Relaxed structures: ScCuSe2

In ScCuSe2, one Se atom in 18 (3-fold site) was replaced by As, Sb or I. All runs used one cell of 36 atoms, in which the atoms and the lattice relaxed.

As substituting for Se (3-fold site) in ScCuSe2 (P3m1), 1 in 18, relaxed in r2SCAN:
{"group": "R3m", "cell": {"a": 11.752, "c": 18.827}, "sites": [["As", "3a", 0, 0, 0.4004], ["Cu", "9b", 0.2149, 0.1074, 0.444], ["Cu", "9b", 0.2218, 0.4436, 0.4442], ["Cu", "9b", 0.2219, 0.111, 0.1117], ["Sc", "9b", 0.1086, 0.2172, 0.3157], ["Sc", "9b", 0.1107, 0.5554, 0.6463], ["Sc", "9b", 0.1108, 0.2217, 0.6459], ["Se", "3a", 0, 0, 0.0667], ["Se", "3a", 0, 0, 0.7331], ["Se", "9b", 0.2213, 0.4426, 0.2378], ["Se", "9b", 0.222, 0.444, 0.9045], ["Se", "9b", 0.2221, 0.1111, 0.9042], ["Se", "18c", 0.0011, 0.3344, 0.7337]]}

As substituting for Se (3-fold site) in ScCuSe2 (P3m1), 1 in 18, relaxed in PBEsol:
{"group": "R3m", "cell": {"a": 11.652, "c": 18.523}, "sites": [["As", "3a", 0, 0, 0.4012], ["Cu", "9b", 0.2168, 0.1084, 0.4425], ["Cu", "9b", 0.2219, 0.4439, 0.4426], ["Cu", "9b", 0.222, 0.111, 0.11], ["Sc", "9b", 0.1088, 0.2176, 0.3164], ["Sc", "9b", 0.1107, 0.5554, 0.6473], ["Sc", "9b", 0.1109, 0.2218, 0.647], ["Se", "3a", 0, 0, 0.0679], ["Se", "3a", 0, 0, 0.7343], ["Se", "9b", 0.2214, 0.4428, 0.2373], ["Se", "9b", 0.222, 0.4439, 0.9041], ["Se", "9b", 0.2221, 0.1111, 0.9038], ["Se", "18c", 0.0001, 0.3325, 0.0682]]}

Sb substituting for Se (3-fold site) in ScCuSe2 (P3m1), 1 in 18, relaxed in r2SCAN:
{"group": "R3m", "cell": {"a": 11.827, "c": 18.856}, "sites": [["Cu", "9b", 0.2162, 0.4325, 0.1117], ["Cu", "9b", 0.2207, 0.1103, 0.1122], ["Cu", "9b", 0.222, 0.111, 0.7771], ["Sb", "3a", 0, 0, 0.4098], ["Sc", "9b", 0.1102, 0.5551, 0.3124], ["Sc", "9b", 0.1107, 0.5554, 0.9808], ["Sc", "9b", 0.1111, 0.5555, 0.6459], ["Se", "3a", 0, 0, 0.0662], ["Se", "3a", 0, 0, 0.7318], ["Se", "9b", 0.2216, 0.1108, 0.9039], ["Se", "9b", 0.2218, 0.4436, 0.238], ["Se", "9b", 0.222, 0.111, 0.2386], ["Se", "18c", 0.0001, 0.3367, 0.3993]]}

Sb substituting for Se (3-fold site) in ScCuSe2 (P3m1), 1 in 18, relaxed in PBEsol:
{"group": "R3m", "cell": {"a": 11.728, "c": 18.546}, "sites": [["Cu", "9b", 0.2154, 0.4308, 0.11], ["Cu", "9b", 0.2208, 0.1104, 0.1105], ["Cu", "9b", 0.2217, 0.1109, 0.7755], ["Sb", "3a", 0, 0, 0.4111], ["Sc", "9b", 0.1102, 0.5551, 0.3133], ["Sc", "9b", 0.1103, 0.5551, 0.9815], ["Sc", "9b", 0.1111, 0.5555, 0.647], ["Se", "3a", 0, 0, 0.0675], ["Se", "3a", 0, 0, 0.733], ["Se", "9b", 0.2216, 0.1108, 0.9036], ["Se", "9b", 0.2219, 0.1109, 0.2382], ["Se", "9b", 0.2221, 0.4441, 0.2375], ["Se", "18c", 0.0004, 0.3368, 0.4005]]}

I substituting for Se (3-fold site) in ScCuSe2 (P3m1), 1 in 18, relaxed in r2SCAN:
{"group": "R3m", "cell": {"a": 11.747, "c": 19.1}, "sites": [["Cu", "9b", 0.0212, 0.5106, 0.8029], ["Cu", "9b", 0.2188, 0.1094, 0.1116], ["Cu", "9b", 0.2218, 0.4437, 0.4426], ["I", "3a", 0, 0, 0.4061], ["Sc", "9b", 0.1033, 0.5516, 0.9762], ["Sc", "9b", 0.1062, 0.5531, 0.3134], ["Sc", "9b", 0.1105, 0.221, 0.9756], ["Se", "3a", 0, 0, 0.0612], ["Se", "3a", 0, 0, 0.7301], ["Se", "9b", 0.2192, 0.1096, 0.5702], ["Se", "9b", 0.2202, 0.1101, 0.2363], ["Se", "9b", 0.2219, 0.4438, 0.5676], ["Se", "18c", 0.0013, 0.3341, 0.0632]]}

I substituting for Se (3-fold site) in ScCuSe2 (P3m1), 1 in 18, relaxed in PBEsol:
{"group": "R3m", "cell": {"a": 11.553, "c": 18.805}, "sites": [["Cu", "9b", 0.0535, 0.5267, 0.815], ["Cu", "9b", 0.2196, 0.4392, 0.4393], ["Cu", "9b", 0.2204, 0.1102, 0.106], ["I", "3a", 0, 0, 0.4065], ["Sc", "9b", 0.1025, 0.5512, 0.9761], ["Sc", "9b", 0.1065, 0.5533, 0.3159], ["Sc", "9b", 0.1107, 0.2215, 0.9738], ["Se", "3a", 0, 0, 0.058], ["Se", "3a", 0, 0, 0.7336], ["Se", "9b", 0.2158, 0.1079, 0.5691], ["Se", "9b", 0.2189, 0.1095, 0.2322], ["Se", "9b", 0.2207, 0.4413, 0.5656], ["Se", "18c", 0.0093, 0.3373, 0.0647]]}
